Crystal record: RbCr3F10 (Pmma)

The starting structure is that of CsSc3F10 (Pmma), with Sc replaced by Cr, and Cs replaced by Rb.

Method
VASP relaxed the atoms and the lattice in PBE+U, with PBE PAW potentials (F, Cr_pv, Rb_sv), a 520 eV cutoff, Gaussian smearing of 0.05 eV, U = 3.7 eV on Cr d and 3×3×4 k-points along the computed cell's own vectors. r2SCAN was run once at that geometry, with no U, from the same starting spins. Its potential for Cr has the 3p shell in the core. The spins are collinear and spin–orbit coupling is left out, so no moment has an orbital part. An atom's moment is the part within a sphere round it, so the atoms' moments needn't add up to the cell's. In a test, such moments on V to Ni lay typically 0.2 to 0.4 μB from measured ordered moments. In a test, a search of spin orders like the one below ended with antiparallel spins for three in four known antiferromagnets, and with parallel ones for seven in eight ferromagnets.

Computing times, on virtual CPUs of a shared Intel Xeon server
Method | k-points | Work | Runs | Total CPU time
PBE+U (VASP) | 3×3×4 | 1 cell of 28 atoms, relaxed | 10 | 6.8 h
r2SCAN (VASP) | 3×3×4 | 1 cell of 28 atoms, fixed geometry | 1 | 1.7 h
A total includes any relaxation, mostly from another method's geometry, and further runs for band edges, spin states, other properties or references, whose cells and meshes can differ.

A machine-learned potential finds that the relaxed structure, once disturbed, distorts and gains about 19 meV per atom or more. The PBE+U formation energy is against the pure elements, each relaxed by the same method but with no U on Cr. It includes the fitted corrections of Wang et al. (2021) that the Materials Project uses: −0.462 eV for each F and −1.999 eV for each Cr. In a test on known compounds, such values lay typically 0.05 eV per atom from measured enthalpies, and over 0.18 in one case of ten. It doesn't show whether the crystal is stable against other compounds.

Structure
The crystal is orthorhombic (Pmma). Its 28-atom cell in JSON:
{"lattice_angstrom": [[7.675, 0.0, 0.0], [0.0, 7.4976, 0.0], [0.0, 0.0, 6.5025]], "species": ["F", "F", "F", "F", "F", "F", "F", "F", "F", "F", "F", "F", "F", "F", "F", "F", "F", "F", "F", "F", "Cr", "Cr", "Cr", "Cr", "Cr", "Cr", "Rb", "Rb"], "fractional": [[0.4827, 0.5, 0.8242], [0.9827, 0.5, 0.1758], [0.5173, 0.5, 0.1758], [0.0173, 0.5, 0.8242], [0.5, 0.0, 0.0], [0.0, 0.0, 0.0], [0.0398, 0.1953, 0.6943], [0.5398, 0.8047, 0.3057], [0.9602, 0.1953, 0.3057], [0.4602, 0.8047, 0.6943], [0.75, 0.2627, 0.9478], [0.25, 0.7373, 0.0522], [0.25, 0.2627, 0.0522], [0.75, 0.7373, 0.9478], [0.75, 0.0, 0.5668], [0.25, 0.0, 0.4332], [0.4602, 0.1953, 0.6943], [0.9602, 0.8047, 0.3057], [0.5398, 0.1953, 0.3057], [0.0398, 0.8047, 0.6943], [0.5, 0.0, 0.5], [0.0, 0.0, 0.5], [0.5, 0.7413, 0.0], [0.0, 0.2587, 0.0], [0.5, 0.2587, 0.0], [0.0, 0.7413, 0.0], [0.75, 0.5, 0.5148], [0.25, 0.5, 0.4852]]}

Spin moments in μB, in the same order of atoms:
PBE+U: 0.00 0.00 0.00 0.00 0.00 0.00 0.00 0.00 0.00 0.00 0.00 0.00 0.00 0.00 0.00 0.00 0.00 0.00 0.00 0.00 2.91 −2.91 2.87 2.87 −2.87 −2.87 0.00 0.00
r2SCAN: 0.00 0.00 0.00 0.00 0.00 0.00 0.00 0.01 0.00 0.01 0.00 0.00 0.00 0.00 0.00 0.00 0.00 −0.01 0.00 −0.01 2.86 −2.86 2.82 2.80 −2.80 −2.82 0.00 0.00

Results
Net spin moment of the 28-atom cell: PBE+U gives 0.00 μB, r2SCAN gives 0.00 μB
Formation energy: PBE+U gives −2.951 eV/atom
Volume: PBE+U gives 13.36 Å³ per atom

In PBE+U the state given has antiparallel spins that cancel, and a gap at the computed k-points. Its spins started with sizes of 4 μB on Cr. The crystal was first relaxed from a start with parallel spins, and two other patterns of signs were then tried at that geometry. The lower lay 230 meV per atom of Cr below the first state, so it was relaxed in its turn and is the one given. The first had parallel spins, with a net moment of 18.00 μB for this cell. An order that wasn't tried may lie lower. The relaxation kept the symmetry of the atoms and their starting spins. Any distortions of under 0.02 Å were then averaged out.